Relaxed structures: NbWCo4

A uniaxial stress strained NbWCo4 along [110]. Positive strain is tensile. The atoms and the rest of the lattice relaxed, so that the only stress is the imposed one.

NbWCo4 (F-43m), -0.75% uniaxial strain along [110], spin-polarized, relaxed in PBEsol (VASP):
{"group": "Imm2", "cell": {"a": 4.622, "b": 4.664, "c": 6.606}, "sites": [["Co", "4c", 0.2493, 0, 0.3757], ["Co", "4d", 0, 0.2494, 0.6252], ["Nb", "2a", 0, 0, 0], ["W", "2b", 0, 0.5, 0.2481]]}

NbWCo4 (F-43m), -1.5% uniaxial strain along [110], spin-polarized, relaxed in PBEsol (VASP):
{"group": "Imm2", "cell": {"a": 4.587, "b": 4.67, "c": 6.627}, "sites": [["Co", "4c", 0.2492, 0, 0.624], ["Co", "4d", 0, 0.2494, 0.3744], ["Nb", "2a", 0, 0, 0.9999], ["W", "2b", 0, 0.5, 0.7533]]}

NbWCo4 (F-43m), -2.25% uniaxial strain along [110], spin-polarized, relaxed in PBEsol (VASP):
{"group": "Imm2", "cell": {"a": 4.552, "b": 4.677, "c": 6.648}, "sites": [["Co", "4c", 0.2492, 0, 0.6238], ["Co", "4d", 0, 0.2494, 0.3742], ["Nb", "2a", 0, 0, 0.9997], ["W", "2b", 0, 0.5, 0.7542]]}

NbWCo4 (F-43m), -2.25% uniaxial strain along [110], other dimensions held, spin-polarized, relaxed in PBEsol (VASP):
{"group": "Imm2", "cell": {"a": 4.552, "b": 4.657, "c": 6.585}, "sites": [["Co", "4c", 0.2492, 0, 0.6238], ["Co", "4d", 0, 0.2496, 0.3742], ["Nb", "2a", 0, 0, 0], ["W", "2b", 0, 0.5, 0.7539]]}
